Relaxed structures: MgZnNF

Biaxial strain was applied to MgZnNF in the (0001) plane. Positive strain is tensile. Indices refer to the conventional cell of the ordered crystal (P-6m2). The atoms and the rest of the lattice relaxed, so that the only stress is the imposed one.

MgZnNF (P-6m2), -1% biaxial strain in the (0001) plane, relaxed in PBEsol (VASP):
{"group": "P-6m2", "cell": {"a": 3.475, "c": 4.484}, "sites": [["F", "1e", "2/3", "1/3", 0], ["Mg", "1a", 0, 0, 0], ["N", "1b", 0, 0, 0.5], ["Zn", "1f", "2/3", "1/3", 0.5]]}

MgZnNF (P-6m2), -2% biaxial strain in the (0001) plane, relaxed in PBEsol (VASP):
{"group": "P-6m2", "cell": {"a": 3.44, "c": 4.508}, "sites": [["F", "1e", "2/3", "1/3", 0], ["Mg", "1a", 0, 0, 0], ["N", "1b", 0, 0, 0.5], ["Zn", "1f", "2/3", "1/3", 0.5]]}

MgZnNF (P-6m2), -3% biaxial strain in the (0001) plane, relaxed in PBEsol (VASP):
{"group": "P-6m2", "cell": {"a": 3.405, "c": 4.533}, "sites": [["F", "1e", "2/3", "1/3", 0], ["Mg", "1a", 0, 0, 0], ["N", "1b", 0, 0, 0.5], ["Zn", "1f", "2/3", "1/3", 0.5]]}

MgZnNF (P-6m2), -3% biaxial strain in the (0001) plane, other dimensions held, relaxed in PBEsol (VASP):
{"group": "P-6m2", "cell": {"a": 3.405, "c": 4.46}, "sites": [["F", "1e", "2/3", "1/3", 0], ["Mg", "1a", 0, 0, 0], ["N", "1b", 0, 0, 0.5], ["Zn", "1f", "2/3", "1/3", 0.5]]}
